Relaxed structures: TiCoGa5

One point defect at a time was put into TiCoGa5: Co-on-Ga antisite (12-fold site); Ga interstitial. The perfect cell has 28 atoms. Its lattice was held, and the atoms relaxed.

A neutral Co-on-Ga antisite (12-fold site) in TiCoGa5 (P4/mmm), 28-atom cell, relaxed in PBE (GPAW):
{"group": "I4/mmm", "cell": {"a": 8.173, "c": 13.04}, "sites": [["Co", "2b", 0, 0, 0.5], ["Co", "8f", 0.25, 0.25, 0.25], ["Ga", "2a", 0, 0, 0], ["Ga", "4c", 0, 0.5, 0], ["Ga", "16n", 0, 0.2341, 0.361], ["Ga", "16n", 0, 0.2549, 0.153], ["Ti", "8h", 0.2378, 0.2378, 0]]}

A neutral Ga interstitial in TiCoGa5 (P4/mmm), 28-atom cell, relaxed in PBE (GPAW):
{"group": "I4/mmm", "cell": {"a": 8.173, "c": 13.04}, "sites": [["Co", "8h", 0.249, 0.249, 0.5], ["Ga", "2b", 0, 0, 0.5], ["Ga", "4d", 0, 0.5, 0.25], ["Ga", "4e", 0, 0, 0.2597], ["Ga", "16n", 0, 0.2436, 0.1019], ["Ga", "16n", 0, 0.2713, 0.394], ["Ti", "8f", 0.25, 0.25, 0.25]]}
